Relaxed structures from a DFT study of Mg on B's site in BP (F-43m)

They can include metastable forms, forms that only their symmetry keeps from distorting, and reference structures, such as a clean host or a free molecule. Many lattices were held, and may come from another functional.

A supercell with the defect (31 B, 1 Mg and 32 P atoms, charge -1), relaxed in r2SCAN:
64
Lattice="0 9.0641 0 -9.0641 0 0 0 0 9.0641" pbc="T T T"
B -4.532 0 0
Mg 0 0 0.001
B -6.754 2.311 0.009
B -4.532 4.532 0
B 0 4.532 0
B -2.311 6.754 0.009
P -3.399 1.133 1.133
P -5.641 3.423 1.122
P -1.133 3.399 1.133
P -3.423 5.641 1.122
P -7.932 5.665 1.133
P -5.665 7.932 1.133
P -7.762 1.303 1.303
P -1.303 7.762 1.303
B -6.754 0.009 2.311
B -9.056 2.311 2.311
B -4.532 2.265 2.265
B -6.8 4.532 2.265
B -2.265 4.532 2.265
B -4.532 6.8 2.265
B -0.009 6.754 2.311
B -2.311 9.056 2.311
P -5.641 1.122 3.423
P -1.133 1.133 3.399
P -7.942 3.423 3.423
P -3.397 3.397 3.397
P -1.122 5.641 3.423
P -5.667 5.667 3.397
P -7.932 7.932 3.399
P -3.423 7.943 3.423
B -4.532 0 4.532
B 0 0 4.532
B -6.8 2.265 4.533
B -2.265 2.265 4.532
B -4.532 4.532 4.532
B 0 4.532 4.532
B -6.8 6.8 4.532
B -2.265 6.8 4.533
P -3.423 1.122 5.642
P -1.122 3.423 5.642
P -7.942 5.641 5.642
P -5.641 7.943 5.642
P -7.932 1.133 5.666
P -5.667 3.397 5.668
P -3.397 5.667 5.668
P -1.133 7.932 5.666
B -2.311 0.009 6.754
B -4.532 2.265 6.8
B -0.009 2.311 6.754
B -6.8 4.532 6.8
B -2.265 4.532 6.8
B -9.056 6.754 6.754
B -4.532 6.8 6.8
B -6.754 9.056 6.754
P -1.302 1.302 7.762
P -7.762 7.762 7.762
P -5.665 1.133 7.932
P -7.932 3.399 7.932
P -3.423 3.423 7.943
P -5.641 5.641 7.943
P -1.133 5.665 7.932
P -3.399 7.932 7.932
B -2.311 2.311 9.056
B -6.754 6.754 9.056

A supercell with the defect (107 B, 1 Mg and 108 P atoms, charge -1), relaxed in r2SCAN:
216
Lattice="0 13.5962 0 -13.5962 0 0 0 0 13.5962" pbc="T T T"
B -9.061 0 0
B -4.534 0 0
B -11.277 2.319 0.009
B -6.798 2.268 0
B 0 4.535 0
B -9.039 4.557 0.004
B -11.329 6.798 0
B -6.798 6.798 0
B -2.267 6.798 0
B -4.556 9.04 0.003
B 0 9.062 0
B -6.798 11.329 0
B -2.318 11.278 0.009
P -7.93 1.134 1.135
P -3.403 1.133 1.133
P -10.161 3.436 1.127
P -5.669 3.403 1.133
P -1.134 3.402 1.134
P -12.462 5.666 1.135
P -7.92 5.676 1.133
P -3.404 5.668 1.133
P -10.193 7.928 1.133
P -5.676 7.92 1.133
P -1.134 7.93 1.134
P -12.463 10.194 1.133
P -7.928 10.192 1.133
P -3.435 10.161 1.127
P -10.194 12.463 1.134
P -5.666 12.462 1.134
P -12.286 1.31 1.312
P -1.309 12.287 1.309
B -11.276 0.009 2.32
B -6.798 0 2.267
B -13.587 2.32 2.32
B -9.057 2.27 2.27
B -4.534 2.266 2.266
B -11.326 4.539 2.27
B -6.797 4.535 2.268
B -2.266 4.535 2.266
B -9.061 6.799 2.268
B -4.534 6.798 2.268
B 0 6.798 2.267
B -11.33 9.062 2.266
B -6.798 9.062 2.268
B -2.269 9.058 2.269
B -9.061 11.331 2.266
B -4.539 11.327 2.269
B -0.009 11.278 2.318
B -2.318 13.587 2.318
P -10.16 1.126 3.437
P -5.668 1.133 3.404
P -1.133 1.133 3.403
P -12.47 3.436 3.437
P -7.928 3.401 3.402
P -3.398 3.398 3.398
P -10.195 5.668 3.402
P -5.664 5.664 3.4
P -1.133 5.668 3.404
P -12.463 7.928 3.404
P -7.932 7.932 3.4
P -3.402 7.928 3.402
P -10.198 10.198 3.398
P -5.668 10.195 3.402
P -1.127 10.161 3.435
P -12.463 12.463 3.403
P -7.928 12.463 3.404
P -3.435 12.469 3.435
B 0 0 4.534
B -11.326 2.27 4.539
B -6.797 2.268 4.534
B -2.266 2.266 4.534
B -9.063 4.533 4.533
B -4.531 4.532 4.531
B -11.328 6.799 4.534
B -6.798 6.798 4.532
B -2.268 6.798 4.534
B -9.064 9.065 4.531
B -4.532 9.064 4.532
B -11.33 11.331 4.534
B -6.798 11.329 4.534
B -2.269 11.327 4.539
B -9.038 0.003 4.557
B -13.593 4.558 4.557
B -0.003 9.04 4.556
B -4.556 13.593 4.556
P -12.462 1.134 5.667
P -7.92 1.133 5.676
P -3.404 1.133 5.668
P -10.195 3.401 5.668
P -5.665 3.4 5.665
P -1.133 3.403 5.669
P -12.463 5.676 5.676
P -7.931 5.665 5.666
P -3.4 5.664 5.664
P -10.196 7.932 5.665
P -5.666 7.931 5.666
P -1.133 7.92 5.676
P -12.463 10.192 5.668
P -7.932 10.196 5.664
P -3.402 10.195 5.668
P -10.193 12.463 5.669
P -5.676 12.463 5.676
P -1.134 12.462 5.666
B -11.329 0 6.798
B -6.798 0 6.798
B -2.267 0 6.798
B -9.062 2.268 6.799
B -4.534 2.268 6.797
B 0 2.268 6.798
B -11.328 4.535 6.799
B -6.798 4.533 6.798
B -2.268 4.535 6.797
B -9.064 6.798 6.798
B -4.532 6.798 6.798
B 0 6.798 6.798
B -11.328 9.062 6.797
B -6.798 9.064 6.798
B -2.268 9.062 6.798
B -9.061 11.328 6.797
B -4.534 11.329 6.798
B 0 11.329 6.798
P -10.193 1.133 7.929
P -5.676 1.133 7.92
P -1.135 1.134 7.93
P -12.464 3.403 7.929
P -7.932 3.4 7.932
P -3.402 3.401 7.928
P -10.196 5.664 7.932
P -5.666 5.665 7.931
P -1.133 5.676 7.92
P -12.463 7.92 7.92
P -7.931 7.93 7.931
P -3.4 7.932 7.932
P -10.195 10.194 7.928
P -5.664 10.196 7.932
P -1.133 10.192 7.928
P -12.462 12.462 7.93
P -7.92 12.463 7.92
P -3.404 12.463 7.928
B -4.557 0.003 9.038
B -0.004 4.557 9.039
B -13.593 9.039 9.038
B -9.039 13.593 9.039
B 0 0 9.061
B -11.331 2.266 9.062
B -6.799 2.268 9.062
B -2.27 2.27 9.057
B -9.065 4.532 9.065
B -4.533 4.533 9.063
B -11.328 6.797 9.062
B -6.798 6.798 9.064
B -2.268 6.799 9.061
B -9.063 9.063 9.063
B -4.531 9.065 9.064
B -11.326 11.327 9.057
B -6.797 11.328 9.061
B -2.266 11.331 9.061
P -12.464 1.132 10.194
P -7.929 1.133 10.193
P -3.437 1.126 10.16
P -10.199 3.397 10.199
P -5.668 3.401 10.195
P -1.127 3.436 10.161
P -12.464 5.668 10.193
P -7.932 5.664 10.196
P -3.402 5.668 10.195
P -10.195 7.928 10.195
P -5.665 7.932 10.196
P -1.133 7.928 10.193
P -12.47 10.16 10.16
P -7.928 10.194 10.195
P -3.398 10.198 10.198
P -10.161 12.469 10.161
P -5.669 12.463 10.193
P -1.134 12.463 10.194
B -6.798 0 11.329
B -2.32 0.009 11.276
B -9.062 2.266 11.331
B -4.539 2.27 11.326
B -0.009 2.319 11.277
B -11.331 4.534 11.331
B -6.799 4.535 11.328
B -2.27 4.539 11.326
B -9.062 6.797 11.328
B -4.534 6.799 11.328
B 0 6.798 11.329
B -11.326 9.057 11.326
B -6.797 9.062 11.328
B -2.266 9.062 11.33
B -13.587 11.276 11.276
B -9.057 11.327 11.326
B -4.534 11.331 11.33
B -11.277 13.587 11.277
P -1.312 1.31 12.286
P -12.286 12.284 12.286
P -10.194 1.132 12.464
P -5.667 1.134 12.462
P -12.464 3.402 12.464
P -7.929 3.403 12.464
P -3.437 3.436 12.47
P -10.193 5.668 12.464
P -5.676 5.676 12.463
P -1.135 5.666 12.462
P -12.462 7.929 12.462
P -7.92 7.92 12.463
P -3.404 7.928 12.463
P -10.16 10.16 12.47
P -5.668 10.192 12.463
P -1.133 10.194 12.463
P -7.93 12.462 12.462
P -3.403 12.463 12.463
Mg -13.593 0.003 13.594
B -2.32 2.32 13.587
B -4.557 4.558 13.593
B -9.038 9.039 13.593
B -11.276 11.276 13.587

A supercell with the defect (31 B, 1 Mg and 32 P atoms, charge -1), relaxed in HSE06 with r2SCAN's correction to the forces for the k-mesh:
64
Lattice="0 9.0329 0 -9.0329 0 0 0 0 9.0329" pbc="T T T"
B -6.728 2.305 0.005
B -2.303 6.73 0.005
Mg -0.001 9.032 0.001
P -3.388 1.127 1.13
P -5.623 3.41 1.12
P -1.13 3.386 1.13
P -7.906 5.645 1.13
P -3.413 5.62 1.119
P -5.647 7.903 1.13
P -7.734 1.299 1.301
P -1.304 7.729 1.304
B -6.728 0.008 2.302
B -9.024 2.305 2.302
B -4.515 2.258 2.255
B -6.775 4.518 2.255
B -2.255 4.518 2.255
B -0.005 6.73 2.303
B -4.515 6.778 2.255
B -2.303 9.028 2.303
P -5.623 1.117 3.412
P -1.13 1.127 3.388
P -7.916 3.41 3.412
P -3.387 3.384 3.386
P -5.649 5.646 3.386
P -1.119 5.62 3.413
P -7.906 7.903 3.388
P -3.413 7.914 3.413
B -9.031 0.001 4.515
B -4.515 0.002 4.515
B -6.775 2.258 4.515
B -2.255 2.258 4.515
B -9.031 4.518 4.515
B -4.515 4.518 4.515
B -6.775 6.778 4.515
B -2.255 6.778 4.515
P -7.905 1.128 5.647
P -3.412 1.117 5.623
P -5.649 3.384 5.649
P -1.12 3.41 5.623
P -7.916 5.621 5.623
P -3.387 5.646 5.649
P -5.623 7.913 5.623
P -1.13 7.903 5.647
B -2.302 0.008 6.728
B -0.005 2.305 6.728
B -9.024 6.731 6.728
B -6.728 9.028 6.728
B -4.515 2.258 6.775
B -6.775 4.518 6.775
B -2.255 4.518 6.775
B -4.515 6.778 6.775
P -1.301 1.299 7.734
P -7.734 7.732 7.734
P -5.647 1.128 7.905
P -7.905 3.386 7.905
P -3.412 3.41 7.916
P -5.623 5.621 7.916
P -1.13 5.645 7.906
P -3.388 7.903 7.906
B -4.515 0.001 9.031
B -2.302 2.305 9.024
B -9.031 4.518 9.031
B -4.515 4.518 9.031
B -6.728 6.731 9.024

A supercell with the defect (31 B, 1 Mg and 32 P atoms, charge -1), relaxed in PBEsol with r2SCAN's correction to the forces for the k-mesh:
64
Lattice="0 9.0421 0 -9.0421 0 0 0 0 9.0421" pbc="T T T"
Mg -0.001 -0.001 0.001
B -6.735 2.307 0.003
B -2.304 6.738 0.004
P -3.392 1.129 1.131
P -5.629 3.413 1.12
P -1.131 3.389 1.131
P -3.416 5.626 1.121
P -7.913 5.651 1.131
P -5.653 7.911 1.131
P -7.737 1.305 1.307
P -1.31 7.732 1.31
B -6.735 0.007 2.304
B -9.036 2.307 2.304
B -4.52 2.26 2.257
B -6.782 4.522 2.257
B -2.258 4.523 2.258
B -0.004 6.738 2.304
B -4.519 6.784 2.258
B -2.304 9.038 2.304
P -5.629 1.117 3.416
P -1.131 1.129 3.392
P -7.925 3.413 3.416
P -3.39 3.387 3.39
P -1.121 5.626 3.416
P -5.655 5.652 3.39
P -7.913 7.911 3.392
P -3.416 7.922 3.416
B -9.041 0.001 4.52
B -4.52 0.001 4.52
B -6.782 2.261 4.519
B -2.257 2.26 4.52
B -9.041 4.523 4.52
B -4.52 4.522 4.52
B -6.782 6.785 4.52
B -2.258 6.784 4.519
P -3.416 1.117 5.629
P -1.12 3.413 5.629
P -7.925 5.626 5.629
P -5.629 7.922 5.629
P -7.913 1.129 5.653
P -5.655 3.387 5.655
P -3.39 5.652 5.655
P -1.131 7.911 5.653
B -2.304 0.007 6.735
B -0.003 2.307 6.735
B -9.036 6.738 6.735
B -6.735 9.039 6.735
B -4.519 2.261 6.782
B -6.782 4.524 6.782
B -2.257 4.522 6.782
B -4.521 6.785 6.782
P -1.306 1.305 7.737
P -7.737 7.736 7.737
P -5.653 1.129 7.913
P -7.913 3.389 7.913
P -3.416 3.413 7.925
P -5.629 5.626 7.925
P -1.131 5.651 7.913
P -3.392 7.911 7.913
B -4.52 0.001 9.041
B -2.304 2.307 9.036
B -9.041 4.522 9.041
B -4.52 4.523 9.041
B -6.735 6.738 9.036
